Tetragonal NiCu2Ru from first principles

NiCu2Ru was modelled from NiCu2Zn (P4/mmm) by replacing Zn by Ru.

How was it computed?
PBE: plane-wave DFT (VASP), gave the structure
PET-OMat-S: machine-learned potential, relaxed for itself

Computing times, on virtual CPUs of a shared server
Method | k-points | One run
PBE (VASP) | 10×10×10 | 2.6 min on 1 CPU
PET-OMat-S | n/a | under 1 s on 1 CPU
One run is the wall time to compute the 4-atom cell from scratch, at fixed geometry with those k-points, plus any analysis of its bands, orbitals and charges, which differs between methods.

The plasma energy is the unscreened one, from the bands' slopes on the Fermi surface, which was sampled on a fine grid of its own, and not on the k-mesh. It is not the plasmon's energy, which is shifted by transitions between bands. Among metals that have been measured, Drude fits to optical data mostly come within 10% of such values for simple and noble metals. They are up to about 40% lower for transition metals and their compounds, and lower still for strongly correlated ones. The mean over directions is a root mean square. Bulk NiCu2Ru was computed with parallel spins. At its relaxed geometry under PBE, the lower of two antiparallel starts ends within 15 meV per magnetic atom, so the true order is left open.

Where are the atoms?
The crystal is tetragonal, P4/mmm (No. 123), with a = 3.589 Å, c = 3.843 Å. Its sites are Ni 1a (0, 0, 0); Cu 2e (0, 1/2, 1/2); Ru 1c (1/2, 1/2, 0).

What does the calculation predict?
Property | PBE | PET-OMat-S
Formation energy (eV/atom) | 0.288 | 0.288
Spin moment per atom (μB) | 0.42 | n/a
Volume per atom (Å³) | 12.38 | 12.23
Drude plasma energy (mean over directions), in eV | 4.57 | n/a

It has no band gap in PBE, and the states at the Fermi level are mainly Ru d and Ni d.

What is known of its stability?
At 0 K, PBE finds no imaginary vibration at the zone centre. In PBE it is unstable against its elements.